NiPtSe2 (Pnnm)

NiPtSe2 was modelled from PdTe (P63/mmc) by replacing Te by Se, then replacing 50% of the Pd by Ni in an ordered pattern, then replacing Pd by Pt.

How was it computed?
Structure relaxed by PBEsol in the program VASP. Also run on that structure: the hybrid HSE06 (VASP). Relaxed separately: the machine-learned potential MACE-MPA-0 and MS-B86bl (VASP).

Computing times, on virtual CPUs of a shared Intel Xeon server
Method | k-points | One run
PBEsol (VASP) | 7×5×10 | not given
MS-B86bl (VASP) | 7×5×10 | not given
HSE06 (VASP) | 8×6×10 | not given
MACE-MPA-0 | n/a | under 1 s on 1 CPU
PBEsol+DMFT (w2dynamics) | 10×6×6 | 11 min on 8 CPUs
One run is the wall time to compute the 8-atom cell from scratch, at fixed geometry with those k-points, plus any analysis of its bands, orbitals and charges, which differs between methods. HSE06 (VASP) takes its exact exchange from every second k-point along each axis. DMFT's k-points and times are for primitive cells, which can have fewer atoms, and one run covers its bands and all the iterations of its loop.

A machine-learned potential finds that this structure, once disturbed, distorts and gains at least 21 meV per atom. The properties listed below are for a state with no moment on Ni. HSE06 tends to make a metal's bands too wide and its moments too large, so a GGA is often nearer to measurement. MS-B86bl is a meta-GGA “made simple”, meant for molecules on metals. The density of states is a broadened average over interpolated bands, and can be 20% or more from the value at the Fermi level itself.

Where are the atoms?
data_NiPtSe2
_symmetry_space_group_name_H-M 'Pnnm'
_symmetry_Int_Tables_number 58
_cell_length_a 5.281
_cell_length_b 6.92
_cell_length_c 3.663
_cell_angle_alpha 90
_cell_angle_beta 90
_cell_angle_gamma 90
loop_
_atom_site_label
_atom_site_fract_x
_atom_site_fract_y
_atom_site_fract_z
Ni1 0 0 0
Pt1 0.5 0 0
Se1 0.2736 0.3373 0

What does the calculation predict?
Property | PBEsol | HSE06 | MACE-MPA-0 | MS-B86bl
Formation energy (eV/atom) | −0.161 | n/a | −0.162 | −0.041
Volume per atom (Å³) | 16.73 | n/a | 18.21 | 17.03
Bulk modulus (GPa) | n/a | n/a | 69 | n/a
Density of states at E_F (states/eV per atom) | 0.61 | 0.31 | n/a | 0.48

It has no band gap in PBEsol, and the states at the Fermi level are mainly Ni d, Pt d and Se p. It has none in HSE06 either. r2SCAN in the program VASP has no result, as it relaxes the crystal to another structure. Dynamical mean-field theory (PBEsol+DMFT in w2dynamics; U = 8.5 eV and J = 0.93 eV on Ni d; a static U of 3 eV on Se p) describes the paramagnet at 600 K. Such results depend on U and J, and some true Mott insulators stay metals. The paramagnet is a Fermi liquid. It has a mass enhancement of 1.4 and no large unscreened d moment.

What is known of its stability?
At 0 K, MACE-MPA-0 finds it unstable, with imaginary vibration at the zone centre (down to 71i cm⁻¹).